Trigonal Hg3Zn2S4Te from first principles

This crystal was derived from Cd3Zn2S4Te (R3m; itself made from CdS by substitution) by replacing Cd by Hg.

Our DFT code relaxed the cell in r2SCAN, with our DFT code's soft PAW datasets, plane waves to 500 eV, Gaussian smearing of 0.02 eV. That geometry also served for the hybrid HSE06 (VASP). A copy was also relaxed with PBEsol (our DFT code) and the machine-learned potential PET-MAD-S 1.6.

Computing times, on virtual CPUs of a shared Intel Xeon server
Method | k-points | One run
r2SCAN (our DFT code) | 7×7×7 | 3.7 min on 6 CPUs
PBEsol (our DFT code) | 7×7×7 | 6 min on 4 CPUs
r2SCAN+rVV10 (our DFT code) | 7×7×7 | 4 min on 2 CPUs
HSE06 (VASP) | 4×4×4 | not given
HISS (our DFT code) | 4×4×4 | 2.3 min on 8 CPUs
PET-MAD-S 1.6 | n/a | under 1 s on 1 CPU
One run is the wall time to compute the 10-atom cell from scratch, at fixed geometry with those k-points, plus any analysis of its bands, orbitals and charges, which differs between methods. Semilocal runs correct the energies, forces and stresses of HISS (our DFT code) for a coarse k-mesh, and a single run's time leaves them out.

Spin-orbit coupling is left out of the properties listed below, though the crystal holds Hg and Te. The formation energy's elemental references include the S8 molecule.

The crystal is trigonal (R3m). Its primitive cell in fractional coordinates:
a, b, c = 4.139, 4.139, 17.111 Å; α, β, γ = 90°, 96.95°, 120°
S 0.0927 0.0463 0.139
S 0.8958 0.4479 0.3437
S 0.5074 0.2537 0.7611
S 0.2902 0.6451 0.9353
Zn 0.4162 0.2081 0.6243
Zn 0.1991 0.5996 0.7987
Hg 0.9928 0.9964 0.9893
Hg 0.7959 0.3979 0.1938
Hg 0.6 0.8 0.4
Te 0.7099 0.855 0.5649

Property | r2SCAN | HSE06 | PBEsol | PET-MAD-S 1.6
Band gap (eV) | 0.00 | 0.51 | 0.00 | n/a
Formation energy (eV/atom) | −0.436 | n/a | −0.354 | −0.449
Volume per atom (Å³) | 25.13 | n/a | 24.53 | 25.16
Bulk modulus (GPa) | n/a | n/a | n/a | 56
Highest TO phonon at Γ (cm⁻¹) | 327 | n/a | 323 | 324

It has no band gap in r2SCAN. The hybrid HISS in our DFT code disagrees on the band gap, giving 0.85 eV. The force field Stillinger-Weber disagrees on the highest TO phonon at Γ, giving 436 cm⁻¹.

At 0 K, r2SCAN finds no imaginary vibration at the zone centre.